Ti2AgIn (P4/mmm)

This crystal was derived from Ti2PdIn (P4/mmm) by replacing Pd by Ag.

PBEsol: plane-wave DFT (our DFT code), gave the structure
HSE06: hybrid DFT (our DFT code), at the PBEsol geometry
SevenNet-l3i5: machine-learned potential, relaxed for itself
r2SCAN: meta-GGA DFT (VASP), at the PBEsol geometry

Computing times, on virtual CPUs of a shared AMD EPYC server
Method | k-points | One run
PBEsol (our DFT code) | 9×9×8 | 30 s on 1 CPU
r2SCAN (VASP) | 9×9×8 | not given
MS-PBEl (VASP) | 9×9×8 | not given
HISS (our DFT code) | 7×7×7 | 1.7 min on 4 CPUs
HSE06 (our DFT code) | 7×7×7 | 86 s on 4 CPUs
SevenNet-l3i5 | n/a | under 1 s on 1 CPU
PBEsol+DMFT (w2dynamics) | 14×14×12 | not given
One run is the wall time to compute the 4-atom cell from scratch, at fixed geometry with those k-points, plus any analysis of its bands, orbitals and charges, which differs between methods. DMFT's k-points and times are for primitive cells, which can have fewer atoms, and one run covers its bands and all the iterations of its loop.

PBEsol: This metal's shear constants change too much with the k-mesh or smearing to give. The Fermi velocity is from interpolated bands, which at times puts it 10 to 20% too low. HSE06 tends to make a metal's bands too wide and its moments too large, so a GGA is often nearer to measurement. The density of states is a broadened average over interpolated bands, and can be 20% or more from the value at the Fermi level itself. The spins were started parallel, and another order may lie lower.

Formation energy (eV/atom): PBEsol gives −0.107, SevenNet-l3i5 gives −0.080
Spin moment per atom (μB): PBEsol gives 0.16, HSE06 gives 0.51, r2SCAN gives 0.58
Volume per atom (Å³): PBEsol gives 17.39, SevenNet-l3i5 gives 18.31
Bulk modulus (GPa): PBEsol gives 110, SevenNet-l3i5 gives 104
Density of states at E_F (states/eV per atom): PBEsol gives 1.28, HSE06 gives 0.45, r2SCAN gives 0.60
Highest phonon at Γ (cm⁻¹): PBEsol gives 251, SevenNet-l3i5 gives 212
Mean Fermi velocity (10⁵ m/s): PBEsol gives 2.8, r2SCAN gives 4.2

It has no band gap in PBEsol, and the states at the Fermi level are mainly Ti d. It has none in HISS or HSE06 either. Dynamical mean-field theory (PBEsol+DMFT in w2dynamics; U = 3.7 eV and J = 0.57 eV on Ti d) describes the paramagnet at 600 K. Such results depend on U and J. The paramagnet is a Fermi liquid. It has a mass enhancement of 1.6 and no large unscreened d moment.

At 0 K, PBEsol finds no imaginary vibration at the zone centre.

The crystal is tetragonal (P4/mmm). Its primitive cell in JSON:
{"lattice_angstrom": [[4.0495, 0.0, 0.0], [0.0, 4.0495, 0.0], [0.0, 0.0, 4.2422]], "species": ["Ti", "Ti", "Ag", "In"], "fractional": [[0.0, 0.5, 0.5], [0.5, 0.0, 0.5], [0.0, 0.0, 0.0], [0.5, 0.5, 0.0]]}